Relaxed structures: MnPtNi2

In MnPtNi2, every Ni atom was replaced by Co or Pd. Each began in the structure of MnPtNi2, and the atoms and the lattice relaxed within its symmetry.

MnPtPd2 (P4/mmm), held on the lattice of MnPtNi2, spin-polarized, relaxed in PBEsol (VASP):
{"group": "P4/mmm", "cell": {"a": 3.646, "c": 3.64}, "sites": [["Mn", "1a", 0, 0, 0], ["Pd", "2e", 0, 0.5, 0.5], ["Pt", "1c", 0.5, 0.5, 0]]}
